Relaxed structures: WNi9Sn2

In WNi9Sn2, one Sn atom in 8 was replaced by Zn or Cd. All runs used one cell of 48 atoms, in which the atoms and the lattice relaxed.

WNi9Sn2 (P4/mmm), relaxed in r2SCAN:
{"group": "P4/mmm", "cell": {"a": 3.659, "c": 10.984}, "sites": [["Ni", "1c", 0.5, 0.5, 0], ["Ni", "2e", 0, 0.5, 0.5], ["Ni", "2h", 0.5, 0.5, 0.327], ["Ni", "4i", 0, 0.5, 0.1557], ["Sn", "2g", 0, 0, 0.3328], ["W", "1a", 0, 0, 0]]}

WNi9Sn2 (P4/mmm), relaxed in PBEsol:
{"group": "P4/mmm", "cell": {"a": 3.646, "c": 10.961}, "sites": [["Ni", "1c", 0.5, 0.5, 0], ["Ni", "2e", 0, 0.5, 0.5], ["Ni", "2h", 0.5, 0.5, 0.3272], ["Ni", "4i", 0, 0.5, 0.1561], ["Sn", "2g", 0, 0, 0.3329], ["W", "1a", 0, 0, 0]]}

WNi9Sn2 (P4/mmm), relaxed in r2SCAN+SOC:
{"group": "P4/mmm", "cell": {"a": 3.659, "c": 10.985}, "sites": [["Ni", "1c", 0.5, 0.5, 0], ["Ni", "2e", 0, 0.5, 0.5], ["Ni", "2h", 0.5, 0.5, 0.3273], ["Ni", "4i", 0, 0.5, 0.1558], ["Sn", "2g", 0, 0, 0.3327], ["W", "1a", 0, 0, 0]]}

WNi9Sn2 (P4/mmm), relaxed in HSE06:
{"group": "P4/mmm", "cell": {"a": 3.649, "c": 10.998}, "sites": [["Ni", "1c", 0.5, 0.5, 0], ["Ni", "2e", 0, 0.5, 0.5], ["Ni", "2h", 0.5, 0.5, 0.325], ["Ni", "4i", 0, 0.5, 0.1546], ["Sn", "2g", 0, 0, 0.334], ["W", "1a", 0, 0, 0]]}

WNi9Sn2 (P4/mmm), relaxed in HSE03:
{"group": "P4/mmm", "cell": {"a": 3.653, "c": 11.008}, "sites": [["Ni", "1c", 0.5, 0.5, 0], ["Ni", "2e", 0, 0.5, 0.5], ["Ni", "2h", 0.5, 0.5, 0.3253], ["Ni", "4i", 0, 0.5, 0.1547], ["Sn", "2g", 0, 0, 0.3338], ["W", "1a", 0, 0, 0]]}

Zn substituting for Sn in WNi9Sn2 (P4/mmm), 1 in 8, relaxed in r2SCAN:
{"group": "I4mm", "cell": {"a": 7.295, "c": 21.858}, "sites": [["Ni", "8c", 0.2448, 0.2448, 0.1639], ["Ni", "8c", 0.2499, 0.2499, 0.0004], ["Ni", "8c", 0.25, 0.25, 0.836], ["Ni", "8d", 0, 0.2444, 0.248], ["Ni", "8d", 0, 0.2462, 0.0795], ["Ni", "8d", 0, 0.2496, 0.7496], ["Ni", "8d", 0, 0.2498, 0.5785], ["Ni", "8d", 0, 0.2508, 0.422], ["Ni", "8d", 0, 0.2509, 0.9221], ["Sn", "2a", 0, 0, 0.3334], ["Sn", "2a", 0, 0, 0.6662], ["Sn", "2a", 0, 0, 0.8337], ["Sn", "4b", 0, 0.5, 0.1665], ["Sn", "4b", 0, 0.5, 0.332], ["W", "2a", 0, 0, 0.0007], ["W", "2a", 0, 0, 0.5001], ["W", "4b", 0, 0.5, 0.0013], ["Zn", "2a", 0, 0, 0.1656]]}

Zn substituting for Sn in WNi9Sn2 (P4/mmm), 1 in 8, relaxed in PBEsol:
{"group": "I4mm", "cell": {"a": 7.271, "c": 21.816}, "sites": [["Ni", "8c", 0.2448, 0.2448, 0.164], ["Ni", "8c", 0.2499, 0.2499, 0.0004], ["Ni", "8c", 0.25, 0.25, 0.336], ["Ni", "8d", 0, 0.2444, 0.2481], ["Ni", "8d", 0, 0.2463, 0.0796], ["Ni", "8d", 0, 0.2496, 0.7496], ["Ni", "8d", 0, 0.2499, 0.5787], ["Ni", "8d", 0, 0.2508, 0.4219], ["Ni", "8d", 0, 0.2509, 0.922], ["Sn", "2a", 0, 0, 0.3333], ["Sn", "2a", 0, 0, 0.6663], ["Sn", "2a", 0, 0, 0.8337], ["Sn", "4b", 0, 0.5, 0.1665], ["Sn", "4b", 0, 0.5, 0.332], ["W", "2a", 0, 0, 0.0007], ["W", "2a", 0, 0, 0.5001], ["W", "4b", 0, 0.5, 0.0012], ["Zn", "2a", 0, 0, 0.1656]]}

Zn substituting for Sn in WNi9Sn2 (P4/mmm), 1 in 8, relaxed in HSE06:
{"group": "I4mm", "cell": {"a": 7.282, "c": 21.869}, "sites": [["Ni", "8c", 0.2457, 0.2457, 0.1631], ["Ni", "8c", 0.2497, 0.2497, 0.837], ["Ni", "8c", 0.25, 0.25, 0.0003], ["Ni", "8d", 0, 0.2452, 0.2484], ["Ni", "8d", 0, 0.247, 0.0786], ["Ni", "8d", 0, 0.2498, 0.7497], ["Ni", "8d", 0, 0.2498, 0.578], ["Ni", "8d", 0, 0.2505, 0.4225], ["Ni", "8d", 0, 0.2507, 0.9227], ["Sn", "2a", 0, 0, 0.3327], ["Sn", "2a", 0, 0, 0.6668], ["Sn", "2a", 0, 0, 0.833], ["Sn", "4b", 0, 0.5, 0.167], ["Sn", "4b", 0, 0.5, 0.3316], ["W", "2a", 0, 0, 0.0008], ["W", "2a", 0, 0, 0.5], ["W", "4b", 0, 0.5, 0.0012], ["Zn", "2a", 0, 0, 0.1659]]}

Zn substituting for Sn in WNi9Sn2 (P4/mmm), 1 in 8, relaxed in HSE03:
{"group": "I4mm", "cell": {"a": 7.289, "c": 21.892}, "sites": [["Ni", "8c", 0.2457, 0.2457, 0.1633], ["Ni", "8c", 0.2498, 0.2498, 0.8369], ["Ni", "8c", 0.25, 0.25, 0.5004], ["Ni", "8d", 0, 0.2453, 0.2484], ["Ni", "8d", 0, 0.247, 0.0787], ["Ni", "8d", 0, 0.2498, 0.578], ["Ni", "8d", 0, 0.2498, 0.7497], ["Ni", "8d", 0, 0.2506, 0.4225], ["Ni", "8d", 0, 0.2507, 0.9226], ["Sn", "2a", 0, 0, 0.3328], ["Sn", "2a", 0, 0, 0.6667], ["Sn", "2a", 0, 0, 0.8331], ["Sn", "4b", 0, 0.5, 0.1669], ["Sn", "4b", 0, 0.5, 0.3317], ["W", "2a", 0, 0, 0.0008], ["W", "2a", 0, 0, 0.5], ["W", "4b", 0, 0.5, 0.0011], ["Zn", "2a", 0, 0, 0.1659]]}

Cd substituting for Sn in WNi9Sn2 (P4/mmm), 1 in 8, relaxed in r2SCAN:
{"group": "I4mm", "cell": {"a": 7.319, "c": 21.928}, "sites": [["Cd", "2a", 0, 0, 0.165], ["Ni", "8c", 0.2484, 0.2484, 0.6639], ["Ni", "8c", 0.2497, 0.2497, 0.8366], ["Ni", "8c", 0.2498, 0.2498, 0.4998], ["Ni", "8d", 0, 0.2496, 0.7502], ["Ni", "8d", 0, 0.2497, 0.5777], ["Ni", "8d", 0, 0.2498, 0.9222], ["Ni", "8d", 0, 0.25, 0.4219], ["Ni", "8d", 0, 0.2502, 0.2502], ["Ni", "8d", 0, 0.2514, 0.0777], ["Sn", "2a", 0, 0, 0.333], ["Sn", "2a", 0, 0, 0.6663], ["Sn", "2a", 0, 0, 0.8337], ["Sn", "4b", 0, 0.5, 0.1666], ["Sn", "4b", 0, 0.5, 0.3333], ["W", "2a", 0, 0, 0.0009], ["W", "2a", 0, 0, 0.4999], ["W", "4b", 0, 0.5, 0.0001]]}

Cd substituting for Sn in WNi9Sn2 (P4/mmm), 1 in 8, relaxed in PBEsol:
{"group": "I4mm", "cell": {"a": 7.294, "c": 21.884}, "sites": [["Cd", "2a", 0, 0, 0.1651], ["Ni", "8c", 0.2486, 0.2486, 0.664], ["Ni", "8c", 0.2497, 0.2497, 0.8365], ["Ni", "8c", 0.2498, 0.2498, 0.4999], ["Ni", "8d", 0, 0.2496, 0.7502], ["Ni", "8d", 0, 0.2497, 0.5779], ["Ni", "8d", 0, 0.2498, 0.9221], ["Ni", "8d", 0, 0.25, 0.2501], ["Ni", "8d", 0, 0.25, 0.4218], ["Ni", "8d", 0, 0.2512, 0.0779], ["Sn", "2a", 0, 0, 0.333], ["Sn", "2a", 0, 0, 0.6664], ["Sn", "2a", 0, 0, 0.8337], ["Sn", "4b", 0, 0.5, 0.1666], ["Sn", "4b", 0, 0.5, 0.3332], ["W", "2a", 0, 0, 0.0009], ["W", "2a", 0, 0, 0.4999], ["W", "4b", 0, 0.5, 0.0002]]}

Cd substituting for Sn in WNi9Sn2 (P4/mmm), 1 in 8, relaxed in r2SCAN+SOC:
{"group": "I4mm", "cell": {"a": 7.317, "c": 21.937}, "sites": [["Cd", "2a", 0, 0, 0.165], ["Ni", "8c", 0.2484, 0.2484, 0.664], ["Ni", "8c", 0.2497, 0.2497, 0.8365], ["Ni", "8c", 0.2498, 0.2498, 0.4998], ["Ni", "8d", 0, 0.2496, 0.7502], ["Ni", "8d", 0, 0.2496, 0.5777], ["Ni", "8d", 0, 0.2498, 0.9222], ["Ni", "8d", 0, 0.25, 0.4219], ["Ni", "8d", 0, 0.2503, 0.2502], ["Ni", "8d", 0, 0.2514, 0.0777], ["Sn", "2a", 0, 0, 0.333], ["Sn", "2a", 0, 0, 0.6663], ["Sn", "2a", 0, 0, 0.8338], ["Sn", "4b", 0, 0.5, 0.1665], ["Sn", "4b", 0, 0.5, 0.3334], ["W", "2a", 0, 0, 0.0009], ["W", "2a", 0, 0, 0.4999], ["W", "4b", 0, 0.5, 0.0001]]}

Cd substituting for Sn in WNi9Sn2 (P4/mmm), 1 in 8, relaxed in HSE06:
{"group": "I4mm", "cell": {"a": 7.304, "c": 21.942}, "sites": [["Cd", "2a", 0, 0, 0.1653], ["Ni", "8c", 0.2476, 0.2476, 0.663], ["Ni", "8c", 0.2495, 0.2495, 0.8376], ["Ni", "8c", 0.2498, 0.2498, 0.4997], ["Ni", "8d", 0, 0.2496, 0.5771], ["Ni", "8d", 0, 0.2498, 0.9227], ["Ni", "8d", 0, 0.2499, 0.7503], ["Ni", "8d", 0, 0.2499, 0.4225], ["Ni", "8d", 0, 0.2507, 0.2505], ["Ni", "8d", 0, 0.2516, 0.077], ["Sn", "2a", 0, 0, 0.3324], ["Sn", "2a", 0, 0, 0.667], ["Sn", "2a", 0, 0, 0.833], ["Sn", "4b", 0, 0.5, 0.1671], ["Sn", "4b", 0, 0.5, 0.3329], ["W", "2a", 0, 0, 0.0009], ["W", "2a", 0, 0, 0.4999], ["W", "4b", 0, 0.5, 0.0001]]}

Cd substituting for Sn in WNi9Sn2 (P4/mmm), 1 in 8, relaxed in HSE03:
{"group": "I4mm", "cell": {"a": 7.311, "c": 21.966}, "sites": [["Cd", "2a", 0, 0, 0.1652], ["Ni", "8c", 0.2477, 0.2477, 0.6631], ["Ni", "8c", 0.2495, 0.2495, 0.8374], ["Ni", "8c", 0.2498, 0.2498, 0.4998], ["Ni", "8d", 0, 0.2496, 0.5771], ["Ni", "8d", 0, 0.2498, 0.9227], ["Ni", "8d", 0, 0.2498, 0.7503], ["Ni", "8d", 0, 0.2499, 0.4224], ["Ni", "8d", 0, 0.2507, 0.2505], ["Ni", "8d", 0, 0.2516, 0.077], ["Sn", "2a", 0, 0, 0.3325], ["Sn", "2a", 0, 0, 0.6669], ["Sn", "2a", 0, 0, 0.8331], ["Sn", "4b", 0, 0.5, 0.1671], ["Sn", "4b", 0, 0.5, 0.333], ["W", "2a", 0, 0, 0.0009], ["W", "2a", 0, 0, 0.4999], ["W", "4b", 0, 0.5, 0]]}
